Relaxed structures: FeTi2O5

One point defect at a time was put into FeTi2O5: O vacancy (next to 1 Fe and 3 Ti); Ti vacancy. The perfect cell has 32 atoms. Its lattice was held, and the atoms relaxed.

FeTi2O5 (P-1), spin-polarized, relaxed in HSE06:
{"group": "P-1", "cell": {"a": 5.176, "b": 5.628, "c": 7.053, "alpha": 108.44, "beta": 90.0, "gamma": 117.38}, "sites": [["Fe", "1a", 0, 0, 0], ["Fe", "1b", 0, 0, 0.5], ["O", "2i", 0.0147, 0.3938, 0.6684], ["O", "2i", 0.2139, 0.9998, 0.7506], ["O", "2i", 0.2763, 0.8288, 0.0575], ["O", "2i", 0.3787, 0.3939, 0.1675], ["O", "2i", 0.4493, 0.1722, 0.4426], ["Ti", "2i", 0.3466, 0.7337, 0.785], ["Ti", "2i", 0.389, 0.7351, 0.2847]]}

FeTi2O5 (started in P-1), spin-polarized, relaxed in PBEsol:
{"group": "C2/c", "cell": {"a": 10.08, "b": 5.018, "c": 7.062, "beta": 111.51}, "sites": [["Fe", "4a", 0, 0, 0], ["O", "4e", 0, 0.1975, 0.25], ["O", "8f", 0.0841, 0.356, 0.9411], ["O", "8f", 0.1925, 0.1737, 0.6608], ["Ti", "8f", 0.1318, 0.4772, 0.2169]]}

A neutral O vacancy (next to 1 Fe and 3 Ti) in FeTi2O5 (P-1), 32-atom cell, spin-polarized, relaxed in HSE06:
31
Lattice="4.9976 -2.588 -0.0102 -2.499 -2.588 -6.5852 2.4985 5.1759 -6.5954" pbc="T T T"
O 1.588 1.625 -12.1
O 4.408 1.071 -11.563
O -0.282 0.749 -10.356
Fe 3.736 0.008 -9.902
O 2.742 1.878 -9.518
O 5.283 0.943 -8.809
O 0.216 -1.641 -8.66
Ti -0.472 0.175 -8.532
Ti 4.523 2.696 -8.429
O 3.114 -1.128 -8.211
Ti 1.682 -2.489 -8.05
Ti 1.677 2.659 -8.03
O 0.977 0.96 -7.66
O 3.505 1.871 -6.975
Fe 2.507 -5.155 -6.557
Fe 2.486 -0.003 -6.58
O 1.616 -1.948 -6.216
O 1.483 3.306 -6.24
O 4.086 -0.957 -5.542
Ti 3.286 2.496 -5.188
Ti 3.293 -2.629 -5.073
O 1.878 1.107 -4.92
Ti 0.491 -2.716 -4.733
Ti 5.477 -0.087 -4.749
O -0.251 -0.973 -4.483
O 4.675 1.647 -4.389
O 2.225 -1.875 -3.649
Fe 1.216 0.007 -3.277
O 5.223 -0.69 -2.935
O 0.616 -1.09 -1.622
O 3.465 -1.662 -1.12

A neutral O vacancy (next to 1 Fe and 3 Ti) in FeTi2O5 (P-1), 32-atom cell, spin-polarized, relaxed in PBEsol (doubtful):
31
Lattice="5.0398 -2.5093 -0.0316 -2.4917 -2.5091 -6.5544 2.5479 5.0184 -6.586" pbc="T T T"
O 1.599 1.644 -12.148
O 4.468 0.979 -11.553
O -0.181 0.788 -10.297
Fe 3.798 0.012 -9.893
O 2.813 1.794 -9.498
O 5.343 0.874 -8.852
O 0.197 -1.62 -8.667
Ti -0.418 0.208 -8.577
Ti 4.583 2.623 -8.417
O 3.199 -1.068 -8.166
Ti 1.718 -2.408 -8.03
Ti 1.753 2.615 -8.021
O 1.027 0.849 -7.641
O 3.563 1.759 -7.003
Fe 2.556 -4.967 -6.569
Fe 2.56 0.022 -6.552
O 1.664 -1.846 -6.196
O 1.538 3.199 -6.203
O 4.121 -0.931 -5.575
Ti 3.336 2.382 -5.215
Ti 3.277 -2.575 -5.038
O 1.93 0.988 -4.894
Ti 5.55 -0.129 -4.762
Ti 0.49 -2.637 -4.732
O -0.241 -0.886 -4.401
O 4.772 1.622 -4.36
O 2.271 -1.767 -3.655
Fe 1.229 0.011 -3.281
O 5.328 -0.696 -2.886
O 0.613 -0.977 -1.619
O 3.536 -1.65 -1.072

A neutral O vacancy (next to 1 Fe and 3 Ti) in FeTi2O5 (P-1), 32-atom cell, spin-polarized, relaxed in r2SCAN:
31
Lattice="5.0305 -2.5506 -0.0285 -2.4914 -2.5507 -6.5866 2.539 5.1012 -6.615" pbc="T T T"
O 1.6 1.648 -12.169
O 4.441 1.034 -11.587
O -0.212 0.761 -10.325
Fe 3.78 0.004 -9.922
O 2.791 1.833 -9.543
O 5.323 0.895 -8.874
O 0.225 -1.645 -8.711
Ti -0.419 0.167 -8.554
Ti 4.566 2.674 -8.481
O 3.186 -1.1 -8.235
Ti 1.754 -2.486 -8.051
Ti 1.728 2.661 -8.047
O 1.02 0.892 -7.664
O 3.55 1.809 -7.012
Fe 2.58 -4.999 -6.597
Fe 2.553 0.005 -6.597
O 1.616 -1.865 -6.229
O 1.523 3.265 -6.244
O 4.107 -0.93 -5.581
Ti 3.329 2.439 -5.225
Ti 3.292 -2.643 -5.136
O 1.921 1.054 -4.936
Ti 0.489 -2.659 -4.752
Ti 5.532 -0.117 -4.781
O -0.241 -0.9 -4.41
O 4.753 1.641 -4.385
O 2.26 -1.815 -3.683
Fe 1.256 -0.001 -3.286
O 5.306 -0.723 -2.935
O 0.608 -1.043 -1.626
O 3.499 -1.673 -1.093

A neutral O vacancy (next to 1 Fe and 3 Ti) in FeTi2O5 (P-1), 32-atom cell, spin-polarized, relaxed in r2SCAN+rVV10:
31
Lattice="5.0203 -2.5442 -0.026 -2.4896 -2.5442 -6.5736 2.5308 5.0885 -6.5995" pbc="T T T"
O 1.591 1.644 -12.15
O 4.43 1.029 -11.562
O -0.213 0.76 -10.301
Fe 3.769 0.004 -9.899
O 2.778 1.828 -9.521
O 5.309 0.893 -8.857
O 0.217 -1.642 -8.694
Ti -0.425 0.166 -8.529
Ti 4.554 2.668 -8.46
O 3.173 -1.091 -8.215
Ti 1.746 -2.481 -8.034
Ti 1.721 2.651 -8.03
O 1.012 0.886 -7.638
O 3.539 1.799 -6.997
Fe 2.58 -4.979 -6.587
Fe 2.543 0.005 -6.58
O 1.607 -1.856 -6.214
O 1.515 3.26 -6.228
O 4.096 -0.926 -5.575
Ti 3.318 2.433 -5.211
Ti 3.287 -2.638 -5.127
O 1.914 1.046 -4.924
Ti 5.518 -0.114 -4.77
Ti 0.486 -2.653 -4.746
O -0.241 -0.897 -4.397
O 4.739 1.637 -4.366
O 2.258 -1.809 -3.676
Fe 1.253 -0.005 -3.278
O 5.29 -0.722 -2.925
O 0.605 -1.037 -1.62
O 3.493 -1.671 -1.081

A neutral Ti vacancy in FeTi2O5 (P-1), 32-atom cell, spin-polarized, relaxed in HSE06:
31
Lattice="4.9976 -2.588 -0.0102 -2.499 -2.588 -6.5852 2.4985 5.1759 -6.5954" pbc="T T T"
O 1.545 1.988 -12.242
O 4.323 1.071 -11.56
O -0.316 0.818 -10.132
Fe 3.65 -0.007 -9.905
O 2.744 1.802 -9.599
O 5.266 0.847 -8.89
O 0.28 -1.748 -8.762
Ti -0.443 0.051 -8.507
Ti 4.514 2.567 -8.387
O 3.107 -1.091 -8.194
Ti 1.704 2.594 -8.054
Ti 1.759 -2.54 -8.01
O 0.984 0.869 -7.652
O 3.418 1.734 -7.17
O 3.424 -3.337 -6.928
Fe 2.477 5.126 -6.544
Fe 2.572 0.15 -6.427
O 1.424 3.406 -6.373
O 1.561 -1.79 -6.212
O 4.045 -0.86 -5.482
Ti 3.311 -2.541 -5.14
O 1.745 0.882 -4.915
Ti 0.416 -2.637 -4.805
Ti 5.649 0.093 -4.752
O -0.305 -0.847 -4.339
O 4.887 1.587 -4.31
O 2.228 -1.818 -3.639
Fe 1.266 -0.009 -3.328
O 5.336 -0.804 -2.869
O 0.619 -1.116 -1.675
O 3.491 -1.736 -1.082

A neutral Ti vacancy in FeTi2O5 (P-1), 32-atom cell, spin-polarized, relaxed in PBEsol:
31
Lattice="5.0398 -2.5093 -0.0316 -2.4917 -2.5091 -6.5544 2.5479 5.0184 -6.586" pbc="T T T"
O 1.614 1.849 -12.225
O 4.438 0.989 -11.534
O -0.301 0.791 -10.115
Fe 3.722 -0.008 -9.898
O 2.815 1.752 -9.574
O 5.344 0.821 -8.903
O 0.307 -1.699 -8.768
Ti -0.429 0.062 -8.439
Ti 4.583 2.503 -8.35
O 3.172 -1.004 -8.175
Ti 1.762 2.528 -8.066
Ti 1.809 -2.468 -8.031
O 1.03 0.827 -7.618
O 3.485 1.687 -7.123
O 3.498 -3.247 -6.928
Fe 2.567 4.95 -6.525
Fe 2.622 0.138 -6.405
O 1.457 3.306 -6.351
O 1.603 -1.732 -6.2
O 4.11 -0.822 -5.488
Ti 3.348 -2.484 -5.119
O 1.779 0.828 -4.918
Ti 0.457 -2.574 -4.817
Ti 5.698 0.112 -4.776
O -0.276 -0.838 -4.316
O 4.905 1.611 -4.313
O 2.271 -1.753 -3.632
Fe 1.308 -0.01 -3.34
O 5.359 -0.786 -2.9
O 0.629 -1.024 -1.681
O 3.53 -1.681 -1.057

A neutral Ti vacancy in FeTi2O5 (P-1), 32-atom cell, spin-polarized, relaxed in r2SCAN:
31
Lattice="5.0305 -2.5506 -0.0285 -2.4914 -2.5507 -6.5866 2.539 5.1012 -6.615" pbc="T T T"
O 1.604 1.9 -12.276
O 4.411 1.034 -11.588
O -0.294 0.809 -10.152
Fe 3.7 -0.009 -9.935
O 2.794 1.776 -9.625
O 5.33 0.838 -8.936
O 0.305 -1.726 -8.795
Ti -0.422 0.056 -8.498
Ti 4.576 2.54 -8.395
O 3.161 -1.049 -8.214
Ti 1.803 -2.505 -8.051
Ti 1.75 2.564 -8.1
O 1.023 0.849 -7.656
O 3.477 1.711 -7.171
O 3.482 -3.302 -6.948
Fe 2.54 5.042 -6.555
Fe 2.612 0.148 -6.441
O 1.451 3.363 -6.39
O 1.592 -1.757 -6.231
O 4.096 -0.841 -5.513
Ti 3.343 -2.515 -5.144
O 1.775 0.864 -4.932
Ti 0.445 -2.611 -4.832
Ti 5.695 0.101 -4.801
O -0.285 -0.848 -4.337
O 4.906 1.599 -4.338
O 2.264 -1.781 -3.644
Fe 1.291 -0.007 -3.343
O 5.36 -0.8 -2.901
O 0.627 -1.071 -1.681
O 3.523 -1.708 -1.071

A neutral Ti vacancy in FeTi2O5 (P-1), 32-atom cell, spin-polarized, relaxed in r2SCAN+rVV10:
31
Lattice="5.0203 -2.5442 -0.026 -2.4896 -2.5442 -6.5736 2.5308 5.0885 -6.5995" pbc="T T T"
O 1.594 1.879 -12.249
O 4.4 1.03 -11.56
O -0.294 0.809 -10.136
Fe 3.684 -0.011 -9.912
O 2.782 1.772 -9.6
O 5.315 0.836 -8.919
O 0.3 -1.722 -8.781
Ti -0.424 0.057 -8.48
Ti 4.564 2.536 -8.372
O 3.153 -1.04 -8.192
Ti 1.741 2.558 -8.084
Ti 1.795 -2.499 -8.035
O 1.019 0.845 -7.635
O 3.469 1.712 -7.146
O 3.478 -3.296 -6.933
Fe 2.536 5.028 -6.541
Fe 2.606 0.146 -6.427
O 1.438 3.36 -6.377
O 1.584 -1.751 -6.216
O 4.088 -0.84 -5.504
Ti 3.334 -2.512 -5.129
O 1.768 0.866 -4.921
Ti 0.441 -2.608 -4.824
Ti 5.68 0.102 -4.79
O -0.287 -0.85 -4.323
O 4.882 1.597 -4.322
O 2.262 -1.776 -3.634
Fe 1.285 -0.007 -3.335
O 5.344 -0.798 -2.894
O 0.625 -1.063 -1.678
O 3.517 -1.701 -1.061
